Orthorhombic Co5As from first principles

This crystal was modelled from Fe5As (Cmmm) by replacing Fe by Co.

How was it computed?
We optimised the atoms and lattice with plane-wave PBEsol in our DFT code, keeping the symmetry. We then ran rMS-RPBEl (VASP) on the result. For comparison we relaxed it with r2SCAN (our DFT code).

Computing times, on virtual CPUs of a shared AMD EPYC server
Method | k-points | One run
PBEsol (our DFT code) | 14×10×14 | 81 s on 2 CPUs
rMS-RPBEl (VASP) | 14×10×14 | not given
r2SCAN (our DFT code) | 14×10×14 | 96 s on 2 CPUs
HSE06 (our DFT code) | 11×8×11 | 82 s on 16 CPUs
PBEsol+DMFT (w2dynamics) | 10×10×10 | not given
One run is the wall time to compute the 6-atom cell from scratch, at fixed geometry with those k-points, plus any analysis of its bands, orbitals and charges, which differs between methods. DMFT's k-points and times are for primitive cells, which can have fewer atoms, and one run covers its bands and all the iterations of its loop.

The cell's proportions changed by 35% as it relaxed. rMS-RPBEl is a regularised meta-GGA “made simple”, meant for molecules on metals. The density of states is a broadened average over interpolated bands, and can be 20% or more from the value at the Fermi level itself. Bulk Co5As was computed with parallel spins. At its relaxed geometry under PBEsol, the lower of two antiparallel starts ends within 15 meV per magnetic atom, so the true order is left open. A review of the runs doubts the spin moment per atom, formation energy and density of states from HSE06 (our DFT code), as the run may have ended in a false, metastable or unconverged electronic or spin state.

Where are the atoms?
The crystal is orthorhombic (Cmmm). Its primitive cell in fractional coordinates:
a, b, c = 3.496, 3.467, 5.595 Å; α, β, γ = 90°, 71.79°, 90°
Co 0 0 0
Co 0.3287 0 0.3425
Co 0.6713 0 0.6575
Co 0.1733 0.5 0.6533
Co 0.8267 0.5 0.3467
As 0.5 0.5 0

What does the calculation predict?
Property | PBEsol | rMS-RPBEl | r2SCAN
Formation energy (eV/atom) | −0.030 | n/a | n/a
Spin moment per atom (μB) | 0.99 | 1.11 | 1.48
Volume per atom (Å³) | 10.74 | n/a | n/a
Bulk modulus (GPa) | 218 | n/a | n/a
Density of states at E_F (states/eV per atom) | 1.01 | 0.79 | 0.78

It has no band gap in PBEsol, and the states at the Fermi level are mainly Co d. Local-orbital LDA in the program CP2K has no result, as it didn't converge within the allowed steps. The machine-learned potential SevenNet-0 has no result, as it relaxes the parent to another structure. Dynamical mean-field theory (PBEsol+DMFT in w2dynamics; U = 7.3 eV and J = 0.88 eV on Co d; a static U of 2 eV on As p) describes the paramagnet at 600 K. Such results depend on U and J, and some true Mott insulators stay metals. The paramagnet is a Fermi liquid. It has a mass enhancement of 1.9 and no large unscreened d moment.

What is known of its stability?
At 0 K, PBEsol finds no imaginary vibration at the zone centre.